Relaxed structures: TaNi2P2

The outermost plane of Ni on both faces of a (11-20) film of TaNi2P2 was replaced by Co, Ru or Pt. The film has 40 atoms in its cell. They relaxed, at the in-plane lattice that an earlier step gave it.

A (11-20) film of TaNi2P2, about 15 Å thick (on the ordered crystal's own axes), relaxed in PBEsol:
40
Lattice="5.7215 0 0 0 6.3275 0 0 0 25.7863" pbc="T T F"
P 1.375 1.149 6.365
P 4.346 5.179 6.365
Ni 3.628 0.893 6.674
Ni 2.094 5.434 6.674
Ta 0 3.164 6.817
Ta 0 0 8.271
Ni 2.019 2.037 8.315
P 4.22 2.126 8.323
P 1.501 4.201 8.323
Ni 3.702 4.291 8.315
Ni 3.733 1.053 10.115
Ni 1.989 5.274 10.115
P 1.486 1.057 10.171
Ta 0 3.164 10.166
P 4.236 5.271 10.171
Ta 0 0 11.935
Ni 1.954 2.117 11.996
P 4.214 2.103 11.963
P 1.508 4.224 11.963
Ni 3.767 4.21 11.996
Ni 3.767 1.047 13.79
P 1.508 1.061 13.824
Ni 1.954 5.281 13.79
P 4.214 5.267 13.824
Ta 0 3.164 13.851
Ta 0 0 15.62
P 4.236 2.107 15.615
P 1.486 4.22 15.615
Ni 1.989 2.11 15.672
Ni 3.733 4.217 15.672
P 1.501 1.038 17.463
Ni 3.702 1.127 17.471
Ta 0 3.164 17.515
Ni 2.019 5.201 17.471
P 4.22 5.29 17.463
Ta 0 0 18.97
Ni 2.094 2.271 19.112
Ni 3.628 4.057 19.112
P 4.346 2.015 19.421
P 1.375 4.312 19.421

A (11-20) film of TaNi2P2, about 15 Å thick (on the ordered crystal's own axes), relaxed in r2SCAN:
40
Lattice="5.7215 0 0 0 6.3275 0 0 0 25.7863" pbc="T T F"
P 1.38 1.156 6.315
P 4.342 5.171 6.315
Ni 3.626 0.891 6.629
Ni 2.095 5.436 6.629
Ta 0 3.164 6.778
Ta 0 0 8.219
Ni 2.022 2.037 8.282
P 4.224 2.121 8.286
P 1.498 4.206 8.286
Ni 3.699 4.29 8.282
P 1.488 1.058 10.149
Ni 3.737 1.058 10.091
Ta 0 3.164 10.145
Ni 1.985 5.27 10.091
P 4.233 5.269 10.149
Ta 0 0 11.919
Ni 1.948 2.115 11.99
P 4.212 2.101 11.955
P 1.509 4.226 11.955
Ni 3.774 4.213 11.99
Ni 3.774 1.049 13.796
P 1.509 1.063 13.832
Ni 1.948 5.278 13.796
P 4.212 5.265 13.832
Ta 0 3.164 13.867
Ta 0 0 15.642
P 4.233 2.105 15.637
P 1.488 4.222 15.637
Ni 1.985 2.106 15.696
Ni 3.737 4.221 15.696
P 1.498 1.043 17.5
Ni 3.699 1.127 17.504
Ni 2.022 5.201 17.504
P 4.224 5.285 17.5
Ta 0 3.164 17.568
Ta 0 0 19.008
Ni 2.095 2.272 19.157
Ni 3.626 4.055 19.157
P 4.342 2.008 19.471
P 1.38 4.32 19.471

A (11-20) film of TaNi2P2, about 15 Å thick (on the ordered crystal's own axes), with Co for the outermost Ni, spin-polarized, relaxed in PBEsol:
40
Lattice="5.7215 0 0 0 6.3275 0 0 0 26.0567" pbc="T T F"
P 1.412 1.113 6.525
P 4.309 5.214 6.525
Co 3.652 0.927 6.789
Co 2.069 5.4 6.789
Ta 0 3.164 6.95
Ta 0 0 8.434
P 4.22 2.096 8.45
P 1.502 4.231 8.45
Ni 2.022 2.061 8.451
Ni 3.7 4.267 8.451
P 1.476 1.056 10.305
Ni 3.711 1.052 10.262
Ta 0 3.164 10.281
Ni 2.011 5.275 10.262
P 4.246 5.272 10.305
Ta 0 0 12.083
Ni 1.956 2.113 12.126
P 4.22 2.108 12.099
P 1.501 4.22 12.099
Ni 3.765 4.215 12.126
Ni 3.765 1.051 13.931
Ni 1.956 5.277 13.931
P 1.501 1.056 13.958
Ta 0 3.164 13.974
P 4.22 5.272 13.958
Ta 0 0 15.776
Ni 2.011 2.111 15.795
P 4.246 2.108 15.752
P 1.476 4.22 15.752
Ni 3.711 4.216 15.795
P 1.502 1.068 17.607
Ni 3.7 1.103 17.605
Ta 0 3.164 17.623
Ni 2.022 5.225 17.605
P 4.22 5.26 17.607
Ta 0 0 19.107
Co 2.069 2.236 19.268
Co 3.652 4.091 19.268
P 4.309 2.051 19.532
P 1.412 4.277 19.532

A (11-20) film of TaNi2P2, about 15 Å thick (on the ordered crystal's own axes), with Co for the outermost Ni, spin-polarized, relaxed in r2SCAN (doubtful):
40
Lattice="5.7215 0 0 0 6.3275 0 0 0 26.0567" pbc="T T F"
P 1.361 1.163 6.419
P 4.36 5.164 6.419
Co 3.652 0.899 6.719
Co 2.07 5.429 6.719
Ta 0 3.164 6.932
Ta 0 0 8.37
Ni 2.007 2.02 8.409
P 4.206 2.121 8.427
P 1.516 4.206 8.427
Ni 3.715 4.307 8.409
Ni 3.723 1.055 10.228
Ni 1.998 5.272 10.228
P 1.481 1.057 10.289
Ta 0 3.164 10.281
P 4.241 5.27 10.289
Ta 0 0 12.063
Ni 1.95 2.114 12.126
P 4.212 2.102 12.089
P 1.51 4.225 12.089
Ni 3.772 4.214 12.126
Ni 3.772 1.05 13.93
Ni 1.95 5.277 13.93
P 1.51 1.062 13.967
Ta 0 3.164 13.994
P 4.212 5.266 13.967
Ta 0 0 15.776
Ni 1.998 2.108 15.828
P 4.241 2.106 15.768
P 1.481 4.221 15.768
Ni 3.723 4.219 15.828
P 1.516 1.043 17.63
Ni 3.715 1.143 17.648
Ni 2.007 5.184 17.648
P 4.206 5.285 17.63
Ta 0 3.164 17.686
Ta 0 0 19.124
Co 2.07 2.265 19.338
Co 3.652 4.062 19.338
P 4.36 2 19.637
P 1.361 4.327 19.637

A (11-20) film of TaNi2P2, about 15 Å thick (on the ordered crystal's own axes), with Ru for the outermost Ni, relaxed in PBEsol:
40
Lattice="5.7215 0 0 0 6.3275 0 0 0 26.0567" pbc="T T F"
P 1.408 1.09 6.474
Ru 3.76 1.118 6.548
Ru 1.962 5.209 6.548
P 4.314 5.237 6.474
Ta 0 3.164 6.92
Ni 2.012 2.096 8.403
Ni 3.71 4.232 8.403
Ta 0 0 8.526
P 4.217 2.063 8.495
P 1.505 4.265 8.495
Ta 0 3.164 10.249
P 1.482 1.056 10.274
Ni 3.709 1.052 10.305
Ni 2.013 5.276 10.305
P 4.239 5.272 10.274
Ta 0 0 12.111
Ni 1.958 2.104 12.099
P 4.227 2.116 12.119
P 1.494 4.211 12.119
Ni 3.763 4.223 12.099
P 1.494 1.047 13.937
Ta 0 3.164 13.946
P 4.227 5.28 13.937
Ni 3.763 1.06 13.958
Ni 1.958 5.268 13.958
Ta 0 0 15.808
Ni 2.013 2.112 15.752
P 4.239 2.108 15.783
P 1.482 4.219 15.783
Ni 3.709 4.215 15.752
Ta 0 3.164 17.53
P 1.505 1.101 17.561
P 4.217 5.227 17.561
Ni 3.71 1.068 17.654
Ni 2.012 5.26 17.654
Ta 0 0 19.137
Ru 1.962 2.045 19.508
Ru 3.76 4.282 19.508
P 4.314 2.073 19.583
P 1.408 4.254 19.583

A (11-20) film of TaNi2P2, about 15 Å thick (on the ordered crystal's own axes), with Ru for the outermost Ni, relaxed in r2SCAN:
40
Lattice="5.7215 0 0 0 6.3275 0 0 0 26.0567" pbc="T T F"
P 1.417 1.092 6.433
P 4.304 5.236 6.433
Ru 3.765 1.128 6.494
Ru 1.957 5.2 6.494
Ta 0 3.164 6.883
Ni 2.014 2.099 8.374
Ni 3.707 4.228 8.374
Ta 0 0 8.495
P 4.22 2.057 8.456
P 1.502 4.27 8.456
Ta 0 3.164 10.233
P 1.483 1.056 10.258
Ni 3.71 1.057 10.276
Ni 2.012 5.271 10.276
P 4.239 5.271 10.258
Ta 0 0 12.102
Ni 1.955 2.1 12.096
P 4.225 2.115 12.108
P 1.496 4.213 12.108
Ni 3.767 4.227 12.096
P 1.496 1.049 13.948
P 4.225 5.279 13.948
Ni 3.767 1.063 13.961
Ta 0 3.164 13.955
Ni 1.955 5.264 13.961
Ta 0 0 15.824
Ni 2.012 2.107 15.78
P 4.239 2.108 15.799
P 1.483 4.22 15.799
Ni 3.71 4.22 15.78
P 1.502 1.107 17.6
Ta 0 3.164 17.561
P 4.22 5.221 17.6
Ni 3.707 1.064 17.683
Ni 2.014 5.263 17.683
Ta 0 0 19.174
Ru 1.957 2.036 19.563
P 4.304 2.072 19.624
P 1.417 4.256 19.624
Ru 3.765 4.291 19.563

A (11-20) film of TaNi2P2, about 15 Å thick (on the ordered crystal's own axes), with Pt for the outermost Ni, relaxed in PBEsol:
40
Lattice="5.7215 0 0 0 6.3275 0 0 0 26.0567" pbc="T T F"
P 1.34 1.206 6.405
P 4.381 5.121 6.405
Pt 3.739 1.003 6.592
Pt 1.982 5.325 6.592
Ta 0 3.164 6.933
Ni 2.013 2.018 8.411
Ni 3.708 4.31 8.411
Ta 0 0 8.46
P 4.224 2.166 8.514
P 1.497 4.162 8.514
P 1.484 1.047 10.284
Ni 3.731 1.062 10.27
Ta 0 3.164 10.334
Ni 1.991 5.266 10.27
P 4.237 5.28 10.284
Ta 0 0 12.082
Ni 1.96 2.105 12.115
P 4.214 2.11 12.114
P 1.508 4.217 12.114
Ni 3.761 4.223 12.115
P 1.508 1.054 13.943
Ni 3.761 1.059 13.941
Ni 1.96 5.269 13.941
P 4.214 5.274 13.943
Ta 0 3.164 13.974
Ta 0 0 15.723
Ni 1.991 2.102 15.786
P 4.237 2.117 15.773
P 1.484 4.211 15.773
Ni 3.731 4.226 15.786
P 1.497 0.998 17.542
P 4.224 5.329 17.542
Ni 3.708 1.146 17.646
Ta 0 3.164 17.596
Ni 2.013 5.182 17.646
Ta 0 0 19.123
Pt 1.982 2.161 19.465
Pt 3.739 4.166 19.465
P 4.381 1.958 19.652
P 1.34 4.37 19.652

A (11-20) film of TaNi2P2, about 15 Å thick (on the ordered crystal's own axes), with Pt for the outermost Ni, relaxed in r2SCAN:
40
Lattice="5.7215 0 0 0 6.3275 0 0 0 26.0567" pbc="T T F"
P 1.35 1.216 6.352
P 4.371 5.112 6.352
Pt 3.743 1.003 6.541
Pt 1.978 5.325 6.541
Ta 0 3.164 6.89
Ta 0 0 8.415
Ni 2.014 2.021 8.378
Ni 3.708 4.307 8.378
P 4.229 2.16 8.477
P 1.492 4.168 8.477
Ni 3.735 1.066 10.244
Ni 1.987 5.261 10.244
P 1.486 1.048 10.262
Ta 0 3.164 10.314
P 4.236 5.279 10.262
Ta 0 0 12.069
Ni 1.956 2.102 12.112
P 4.213 2.109 12.104
P 1.509 4.219 12.104
Ni 3.765 4.226 12.112
Ni 3.765 1.062 13.945
Ni 1.956 5.266 13.945
P 1.509 1.055 13.953
Ta 0 3.164 13.987
P 4.213 5.272 13.953
Ta 0 0 15.742
Ni 1.987 2.098 15.812
P 4.236 2.115 15.795
P 1.486 4.212 15.795
Ni 3.735 4.23 15.812
P 1.492 1.004 17.579
Ta 0 3.164 17.642
P 4.229 5.324 17.579
Ni 3.708 1.143 17.679
Ni 2.014 5.185 17.679
Ta 0 0 19.167
Pt 1.978 2.161 19.516
Pt 3.743 4.167 19.516
P 4.371 1.948 19.705
P 1.35 4.38 19.705
